Relaxed structures: Pt2Si

Hydrostatic pressure was applied to Pt2Si. The atoms and the lattice relaxed at each pressure.

Pt2Si (P63/mmc), at 4 GPa, relaxed in PBEsol (GPAW):
{"group": "P6_3/mmc", "cell": {"a": 4.081, "c": 5.957}, "sites": [["Pt", "2a", 0, 0, 0], ["Pt", "2c", "1/3", "2/3", 0.25], ["Si", "2d", "1/3", "2/3", 0.75]]}

Pt2Si (P63/mmc), at 8 GPa, relaxed in PBEsol (GPAW) (doubtful):
{"group": "P6_3/mmc", "cell": {"a": 4.088, "c": 5.821}, "sites": [["Pt", "2a", 0, 0, 0], ["Pt", "2c", "1/3", "2/3", 0.25], ["Si", "2d", "1/3", "2/3", 0.75]]}

Pt2Si (P63/mmc), at 12 GPa, relaxed in PBEsol (GPAW) (doubtful):
{"group": "P6_3/mmc", "cell": {"a": 4.093, "c": 5.709}, "sites": [["Pt", "2a", 0, 0, 0], ["Pt", "2c", "1/3", "2/3", 0.25], ["Si", "2d", "1/3", "2/3", 0.75]]}
